BaSrZn2N2F2 (P4mm)

This crystal was modelled from BaZnPF (P4/nmm) by replacing P by N, then making a 1 + 1 superlattice of Ba and Sr (100) planes.

How was it computed?
We optimised the atoms and lattice with plane-wave PBE in Quantum ESPRESSO, keeping the symmetry. We then ran G0W0@PBE (VASP) and revPBE+D3(BJ)+U (VASP; U = 7.5 eV on Zn d) on the result. For comparison we relaxed it with the machine-learned potential PET-MAD-S 1.6.

Computing times, on virtual CPUs of a shared server
Method | k-points | One run
PBE (Quantum ESPRESSO) | 6×6×3 | 2.9 min on 1 CPU
revPBE+D3(BJ)+U (VASP) | 6×6×3 | not given
mBJ (VASP) | 6×6×3 | not given
HSE06@PBE (GPAW) | 4×4×2 | not given
G0W0@PBE (VASP) | 3×3×1 | not given
PET-MAD-S 1.6 | n/a | 1.3 s on 1 CPU
One run is the wall time to compute the 8-atom cell from scratch, at fixed geometry with those k-points, plus any analysis of its bands, orbitals and charges, which differs between methods.

The G0W0@PBE gap is rough, as its k-mesh is coarse.

Where are the atoms?
The crystal is tetragonal (P4mm). Its primitive cell in extended XYZ format, in Å:
8
Lattice="-3.7772 0 0 0 0 -3.7772 0 -8.7553 0" pbc="T T T"
F -1.889 -4.257 -1.889
F 0 -4.257 0
N -1.889 -1.133 0
N 0 -7.688 -1.889
Zn -1.889 -0.06 -1.889
Zn 0 -0.06 0
Sr 0 -2.751 -1.889
Ba -1.889 -6.06 0

Ba has 4 F at 2.61 Å; Sr has 4 F at 2.42 Å.

What does the calculation predict?
Property | Method and value
Band gap (eV) | PBE gives 1.30, G0W0@PBE gives 2.03, revPBE+D3(BJ)+U gives 1.68
Formation energy (eV/atom) | PBE gives −1.485, PET-MAD-S 1.6 gives −1.769
Volume per atom (Å³) | PBE gives 15.61, PET-MAD-S 1.6 gives 15.15
Bulk modulus (GPa) | PET-MAD-S 1.6 gives 81

In PBE the gap is direct; the valence edge is mainly N p.

What is known of its stability?
At 0 K, PET-MAD-S 1.6 finds no imaginary vibration in a supercell of 32 atoms.